WTeO6 (P3)

This crystal was built from TeO3 (R-3c) by replacing 50% of the Te by W in an ordered pattern, then rearranging the Te and W atoms into a pattern of space group P3.

VASP relaxed the cell in r2SCAN, with PBE PAW potentials (O, Te, W_sv), a 520 eV cutoff, Gaussian smearing of 0.02 eV. That geometry also served for G0W0@PBE (VASP). A copy was also relaxed with PBEsol (VASP).

Computing times, on virtual CPUs of a shared AMD EPYC server
Method | k-points | One run
r2SCAN (VASP) | 5×5×2 | 3 min on 4 CPUs
PBEsol (VASP) | 5×5×2 | 2.5 min on 2 CPUs
HSE06 (VASP) | 3×3×1 | 4.4 min on 16 CPUs
HSEsol (VASP) | 3×3×1 | 4.8 min on 16 CPUs
G0W0@PBE (VASP) | 3×3×1 | 44 min on 16 CPUs
evGW0@r2SCAN (VASP) | 3×3×1 | 12 min on 16 CPUs
One run is the wall time to compute the 24-atom cell from scratch, at fixed geometry with those k-points, plus any analysis of its bands, orbitals and charges, which differs between methods.

The G0W0@PBE gap is rough, as its basis and k-mesh aren't fully converged. Spin-orbit coupling is left out of the properties listed below, though the crystal holds Te and W. Optical values are for the mean permittivity over polarisations, from direct transitions, broadened by 0.1 eV or more, and lack excitons, local fields and phonons. They have a k-mesh of their own (8×8×4), which can leave them a few per cent off. For G0W0@PBE they come from the transitions of r2SCAN, all moved by the difference between the direct gaps, which can jump by a few tenths of an eV where that gap changes its k-point or its bands. The onset of absorption is not the band gap. In tests on known crystals, it was typically 23% too low in PBEsol and 8% too low in r2SCAN.

Trigonal, P3 (No. 143), with a = 5.064 Å, c = 13.121 Å
O 3d (0.6068, 0.0012, 0.5853), 3d (0.3334, 0.2913, 0.9167), 3d (0.2571, 1/3, 1/4), 3d (0.3365, 0.0606, 0.4178), 3d (0.0599, 0.3313, 0.7514), 3d (0.3944, 0.0040, 0.0824)
Te 1c (2/3, 1/3, 0.5018), 1a (0, 0, 0.8353), 1c (2/3, 1/3, 0.9981)
W 1b (1/3, 2/3, 0.1644), 1a (0, 0, 0.3355), 1b (1/3, 2/3, 0.6685)

Method | Band gap (eV) | Formation energy (eV/atom) | Volume per atom (Å³) | Onset of strong absorption (10 per μm), in eV
r2SCAN | 2.58 | −1.646 | 12.14 | 3.16
G0W0@PBE | 3.43 | n/a | n/a | 3.96
PBEsol | 1.93 | −1.562 | 12.31 | 2.66

In r2SCAN the gap is direct in this ordered cell; the valence edge is mainly O p. The self-consistent evGW0@r2SCAN in the program VASP gives a band gap of 3.79 eV.

At 0 K, the machine-learned potential MACE-MPA-0 finds no imaginary vibration at the zone centre.